Relaxed structures: BaZn2P2

The amount of Ga in BaZn2P2 was varied, by putting it in place of one Zn atom in cells of 25 and 10 atoms. In each cell the atoms and the lattice relaxed.

Ga substituting for Zn in BaZn2P2 (I4/mmm), 10% Ga, relaxed in r2SCAN:
{"group": "I-4", "cell": {"a": 9.011, "c": 13.142}, "sites": [["Ba", "2a", 0, 0, 0], ["Ba", "8g", 0.1006, 0.2986, 0.5021], ["Ga", "2c", 0, 0.5, 0.25], ["P", "4e", 0, 0, 0.3593], ["P", "8g", 0.0965, 0.2993, 0.8593], ["P", "8g", 0.0994, 0.3031, 0.1445], ["Zn", "2d", 0, 0.5, 0.75], ["Zn", "8g", 0.1015, 0.8075, 0.2491], ["Zn", "8g", 0.1019, 0.7984, 0.7472]]}

Ga substituting for Zn in BaZn2P2 (I4/mmm), 10% Ga, relaxed in PBEsol:
{"group": "I-4", "cell": {"a": 8.91, "c": 12.883}, "sites": [["Ba", "2a", 0, 0, 0], ["Ba", "8g", 0.1005, 0.2986, 0.5021], ["Ga", "2c", 0, 0.5, 0.25], ["P", "4e", 0, 0, 0.3624], ["P", "8g", 0.0966, 0.2994, 0.8625], ["P", "8g", 0.0998, 0.3024, 0.141], ["Zn", "2d", 0, 0.5, 0.75], ["Zn", "8g", 0.1015, 0.8071, 0.2491], ["Zn", "8g", 0.1017, 0.7984, 0.7473]]}

Ga substituting for Zn in BaZn2P2 (I4/mmm), 25% Ga, relaxed in r2SCAN:
10
Lattice="-4.0921 4.0921 0 -4.0859 -4.0859 0 -2.0461 2.0461 6.4658" pbc="T T T"
Ba -4.088 0.004 0
Ba -0.001 -0.001 0
P -6.126 2.049 1.859
P -2.055 2.046 1.859
Zn -4.087 -2.041 3.233
Zn -6.133 0.005 3.233
Zn -2.044 0.002 3.233
Ga -4.091 2.048 3.233
P -4.089 0.012 4.607
P -4.092 4.083 4.607

Ga substituting for Zn in BaZn2P2 (I4/mmm), 25% Ga, relaxed in PBEsol:
10
Lattice="-4.04 4.04 0 -4.0358 -4.0358 0 -2.02 2.02 6.3426" pbc="T T T"
Ba -4.036 0.004 0
Ba -0.002 -0.002 0
P -6.055 2.022 1.775
P -2.023 2.02 1.775
Zn -4.037 -2.017 3.171
Zn -6.057 0.003 3.171
Zn -2.019 0.001 3.171
Ga -4.039 2.021 3.171
P -4.038 0.005 4.568
P -4.04 4.037 4.568
